Relaxed structures: SiO2

In SiO2, one Si atom in 8 (site 2 of 2) was replaced by Fe, Zn or Se. All runs used one cell of 24 atoms, in which the atoms and the lattice relaxed.

SiO2 (P212121), relaxed in r2SCANh:
{"group": "P2_12_12_1", "cell": {"a": 6.936, "b": 7.054, "c": 7.054}, "sites": [["O", "4a", 0.0703, 0.1831, 0.1714], ["O", "4a", 0.0714, 0.6826, 0.6724], ["O", "4a", 0.1783, 0.421, 0.4336], ["O", "4a", 0.1799, 0.9229, 0.9321], ["Si", "4a", 0.0001, 0.0504, 0.9994], ["Si", "4a", 0.2493, 0.2497, 0.3004]]}

Fe substituting for Si (site 2 of 2) in SiO2 (P212121), 1 in 8, spin-polarized, relaxed in PBEsol:
24
Lattice="-7.1544 0.0082 0.0006 0.0002 0.0019 -6.9241 0.0083 -7.2358 0.0013" pbc="T T T"
Si -0.174 -3.337 -6.904
Si -3.397 -0.29 -6.897
O -1.446 -4.178 -6.361
O -2.118 -6.711 -6.31
O -6.904 -2.214 -5.79
O -3.853 -1.425 -5.817
Si -1.79 -5.423 -5.389
Fe -5.377 -1.802 -5.008
O -3.087 -5.091 -4.484
O -0.51 -5.717 -4.446
O -4.995 -3.302 -4.173
O -5.754 -0.269 -4.233
Si -7.037 -6.847 -3.483
Si -3.683 -3.974 -3.478
O -2.526 -2.892 -3.14
O -1.032 -0.715 -3.137
Si -1.778 -1.805 -2.202
O -6.493 -6.138 -2.132
O -4.194 -4.708 -2.127
O -0.643 -2.546 -1.314
O -2.913 -1.064 -1.312
Si -5.347 -5.42 -1.238
O -4.631 -6.537 -0.304
O -6.068 -4.301 -0.31

Fe substituting for Si (site 2 of 2) in SiO2 (P212121), 1 in 8, spin-polarized, relaxed in r2SCAN:
24
Lattice="-7.0411 0.0111 -0.0002 -0.0006 0.0002 -6.8734 0.0113 -7.1666 -0.0005" pbc="T T T"
Si -0.145 -3.259 -6.862
Si -3.365 -0.328 -6.855
O -2.083 -6.642 -6.35
O -1.418 -4.118 -6.373
O -6.804 -2.148 -5.73
O -3.761 -1.432 -5.731
Si -1.757 -5.369 -5.42
Fe -5.285 -1.781 -4.896
O -0.479 -5.66 -4.485
O -3.05 -5.058 -4.512
O -4.942 -3.293 -4.06
O -5.628 -0.252 -4.092
Si -6.943 -6.736 -3.449
Si -3.607 -3.987 -3.448
O -2.44 -2.92 -3.131
O -1.071 -0.658 -3.131
Si -1.753 -1.791 -2.207
O -6.463 -5.988 -2.102
O -4.072 -4.752 -2.105
O -0.578 -2.46 -1.322
O -2.922 -1.124 -1.314
Si -5.267 -5.369 -1.207
O -4.622 -6.535 -0.29
O -5.91 -4.203 -0.29

Fe substituting for Si (site 2 of 2) in SiO2 (P212121), 1 in 8, spin-polarized, relaxed in HSE06:
24
Lattice="-7.2201 0.0025 0.0021 0.0017 0.0018 -7.0041 0.0026 -7.2583 0.0013" pbc="T T T"
Si -0.206 -3.413 -6.996
Si -3.392 -0.234 -6.981
O -1.405 -4.222 -6.298
O -2.194 -6.712 -6.241
O -6.921 -2.233 -5.996
O -3.936 -1.417 -6.012
Si -1.81 -5.442 -5.336
Fe -5.43 -1.809 -5.167
O -0.568 -5.804 -4.383
O -3.077 -5.034 -4.438
O -5.831 -0.298 -4.365
O -5.031 -3.285 -4.306
Si -7.068 -6.945 -3.511
Si -3.761 -3.915 -3.513
O -2.683 -2.781 -3.133
O -0.914 -0.836 -3.126
O -6.454 -6.267 -2.186
O -4.335 -4.621 -2.185
Si -1.795 -1.814 -2.199
Si -5.397 -5.442 -1.292
O -0.786 -2.71 -1.319
O -2.798 -0.93 -1.301
O -4.586 -6.481 -0.363
O -6.208 -4.401 -0.366

Fe substituting for Si (site 2 of 2) in SiO2 (P212121), 1 in 8, spin-polarized, relaxed in r2SCANh:
24
Lattice="-7.0479 0.0105 -0.0001 -0.0005 0.0002 -6.8759 0.0106 -7.166 -0.0004" pbc="T T T"
Si -0.145 -3.267 -6.865
Si -3.367 -0.32 -6.857
O -1.408 -4.123 -6.36
O -2.096 -6.636 -6.336
O -6.799 -2.156 -5.744
O -3.777 -1.423 -5.744
Si -1.76 -5.369 -5.41
Fe -5.291 -1.781 -4.908
O -0.489 -5.672 -4.475
O -3.046 -5.044 -4.505
O -4.939 -3.283 -4.074
O -5.643 -0.26 -4.106
Si -6.949 -6.746 -3.45
Si -3.614 -3.977 -3.45
O -2.457 -2.907 -3.121
O -1.058 -0.671 -3.121
Si -1.754 -1.791 -2.2
O -6.457 -6.001 -2.11
O -4.09 -4.74 -2.114
O -0.593 -2.475 -1.317
O -2.91 -1.111 -1.307
Si -5.272 -5.37 -1.216
O -4.616 -6.526 -0.302
O -5.925 -4.212 -0.301

Zn substituting for Si (site 2 of 2) in SiO2 (P212121), 1 in 8, spin-polarized, relaxed in PBEsol:
24
Lattice="-7.1518 -0.0001 0.0101 0.0106 -0.0073 -7.2867 -0.0001 -7.1501 -0.0072" pbc="T T T"
O -6.857 -2.03 -6.558
O -3.778 -1.528 -6.453
O -2.187 -6.583 -6.423
O -1.289 -4.133 -6.406
Si -1.782 -5.346 -5.465
Zn -5.36 -1.758 -5.461
O -3.048 -4.886 -4.577
O -0.601 -5.785 -4.454
O -5.148 -3.295 -4.397
O -5.651 -0.214 -4.436
Si -6.943 -6.905 -3.591
Si -3.831 -3.825 -3.629
O -0.772 -0.999 -3.256
O -2.834 -2.611 -3.231
O -4.296 -4.6 -2.28
Si -1.789 -1.81 -2.296
O -6.446 -6.224 -2.204
O -0.967 -2.896 -1.419
O -2.581 -0.737 -1.379
Si -5.355 -5.391 -1.345
O -4.527 -6.399 -0.393
O -6.147 -4.346 -0.402
Si -0.22 -3.349 -0.05
Si -3.296 -0.235 -0.011

Zn substituting for Si (site 2 of 2) in SiO2 (P212121), 1 in 8, spin-polarized, relaxed in r2SCAN:
24
Lattice="-6.9724 0.0942 0.0469 0.048 -0.0646 -7.1979 0.0941 -7.1679 -0.0631" pbc="T T T"
Si -3.088 -0.255 -7.146
O -6.184 -1.939 -6.722
O -1.882 -6.505 -6.484
O -0.873 -4.088 -6.321
O -3.51 -1.313 -5.955
Si -1.621 -5.235 -5.49
Zn -5.297 -1.589 -5.12
O -3.02 -4.684 -4.924
O -0.71 -5.709 -4.256
O -5.145 -3.233 -4.267
O -5.643 -0.003 -4.273
Si -3.78 -3.904 -3.73
Si -6.857 -6.793 -3.483
O -0.937 -1.008 -3.292
O -2.798 -2.791 -3.093
O -4.164 -4.953 -2.558
Si -1.748 -1.927 -2.251
O -6.409 -6.272 -2.017
O -0.734 -2.916 -1.48
Si -5.145 -5.484 -1.395
O -2.525 -0.974 -1.201
O -4.307 -6.484 -0.452
O -5.691 -4.267 -0.501
Si -6.868 -3.239 -0.113

Zn substituting for Si (site 2 of 2) in SiO2 (P212121), 1 in 8, spin-polarized, relaxed in HSE06:
24
Lattice="-7.108 0.0052 -0.0589 -0.0601 -0.0266 -7.5253 0.0051 -7.1193 -0.0264" pbc="T T T"
O -6.811 -2.04 -7.035
O -1.018 -4.349 -6.693
O -2.421 -6.525 -6.557
O -3.887 -1.442 -6.646
Si -1.804 -5.295 -5.69
Zn -5.62 -2.001 -5.635
O -2.96 -4.532 -4.906
O -5.802 -0.199 -4.698
O -0.779 -5.913 -4.593
O -5.205 -3.23 -4.332
Si -3.824 -3.744 -3.775
Si -7.045 -6.864 -3.698
O -2.912 -2.514 -3.223
O -0.746 -1.056 -3.178
O -4.072 -4.795 -2.55
O -6.371 -6.158 -2.442
Si -1.819 -1.854 -2.262
Si -5.241 -5.352 -1.601
O -1.104 -3.004 -1.412
O -2.519 -0.737 -1.314
O -5.964 -4.193 -0.778
O -4.551 -6.387 -0.56
Si -0.124 -3.347 -0.162
Si -3.298 -0.131 -0.06

Se substituting for Si (site 2 of 2) in SiO2 (P212121), 1 in 8, relaxed in PBEsol (doubtful):
24
Lattice="-7.2723 -0.2028 0.0007 0.0006 -0.0023 -6.6441 -0.2055 -7.1758 -0.002" pbc="T T T"
Si -0.351 -3.304 -6.536
Si -3.399 -0.378 -6.542
O -2.267 -6.691 -6.263
O -1.68 -4.179 -6.248
Si -1.961 -5.444 -5.286
O -7.297 -2.627 -5.209
Se -5.506 -1.945 -5.175
O -3.716 -1.265 -5.218
O -0.635 -5.775 -4.412
O -3.261 -5.131 -4.369
O -5.082 -3.194 -4.037
O -5.909 -0.751 -3.97
Si -7.401 -7.091 -3.35
Si -3.802 -3.99 -3.355
O -2.552 -3.034 -2.984
O -1.195 -0.642 -2.98
O -6.742 -6.302 -2.096
O -4.48 -4.754 -2.097
Si -1.879 -1.836 -2.11
Si -5.612 -5.526 -1.217
O -0.661 -2.399 -1.204
O -3.109 -1.27 -1.221
O -6.332 -4.431 -0.261
O -4.896 -6.613 -0.249

Se substituting for Si (site 2 of 2) in SiO2 (P212121), 1 in 8, relaxed in r2SCAN:
24
Lattice="-7.2254 -0.2067 0.001 0.0009 -0.0022 -6.5928 -0.2086 -7.1566 -0.0019" pbc="T T T"
Si -0.36 -3.291 -6.483
Si -3.368 -0.383 -6.489
O -2.243 -6.682 -6.216
O -1.683 -4.164 -6.204
Si -1.951 -5.43 -5.253
O -7.259 -2.626 -5.159
O -3.687 -1.265 -5.17
Se -5.472 -1.944 -5.139
O -0.632 -5.749 -4.377
O -3.246 -5.127 -4.338
O -5.044 -3.184 -4.016
O -5.878 -0.755 -3.951
Si -7.356 -7.07 -3.325
Si -3.781 -3.988 -3.33
O -2.535 -3.034 -2.966
O -1.189 -0.635 -2.963
O -6.696 -6.296 -2.072
O -4.459 -4.739 -2.074
Si -1.868 -1.832 -2.107
Si -5.579 -5.514 -1.193
O -0.658 -2.387 -1.196
O -3.09 -1.272 -1.214
O -4.854 -6.59 -0.234
O -6.307 -4.429 -0.247

Se substituting for Si (site 2 of 2) in SiO2 (P212121), 1 in 8, relaxed in HSE06:
24
Lattice="-7.3128 -0.2015 0.0025 0.0023 -0.0044 -6.6794 -0.204 -7.227 -0.0042" pbc="T T T"
Si -0.35 -3.379 -6.572
Si -3.416 -0.332 -6.571
O -2.299 -6.721 -6.217
O -1.66 -4.238 -6.213
Si -1.966 -5.484 -5.253
O -7.273 -2.713 -5.267
O -3.805 -1.208 -5.273
Se -5.539 -1.957 -5.249
O -0.664 -5.857 -4.378
O -3.238 -5.124 -4.332
O -5.048 -3.185 -4.158
O -5.998 -0.8 -4.067
Si -7.425 -7.184 -3.366
Si -3.835 -3.973 -3.378
O -2.627 -2.999 -2.955
O -1.147 -0.695 -2.946
O -4.577 -4.715 -2.155
O -6.705 -6.417 -2.146
Si -1.891 -1.848 -2.084
Si -5.64 -5.562 -1.271
O -0.717 -2.474 -1.179
O -3.073 -1.221 -1.19
O -4.858 -6.591 -0.309
O -6.423 -4.522 -0.323

Se substituting for Si (site 2 of 2) in SiO2 (P212121), 1 in 8, relaxed in r2SCANh:
24
Lattice="-7.2279 -0.2052 0.0017 0.0016 -0.003 -6.5905 -0.2072 -7.1554 -0.0027" pbc="T T T"
Si -0.364 -3.301 -6.477
Si -3.365 -0.371 -6.483
O -2.241 -6.681 -6.188
O -1.683 -4.166 -6.176
Si -1.948 -5.431 -5.229
O -7.243 -2.635 -5.165
Se -5.474 -1.943 -5.157
O -3.706 -1.254 -5.177
O -0.631 -5.753 -4.358
O -3.236 -5.125 -4.312
O -5.03 -3.181 -4.056
O -5.89 -0.766 -3.976
Si -7.348 -7.081 -3.325
Si -3.788 -3.976 -3.333
O -2.555 -3.017 -2.96
O -1.173 -0.648 -2.956
O -6.673 -6.32 -2.078
O -4.485 -4.71 -2.083
Si -1.871 -1.83 -2.101
Si -5.58 -5.511 -1.2
O -0.676 -2.402 -1.188
O -3.079 -1.252 -1.208
O -6.33 -4.445 -0.258
O -4.833 -6.565 -0.241
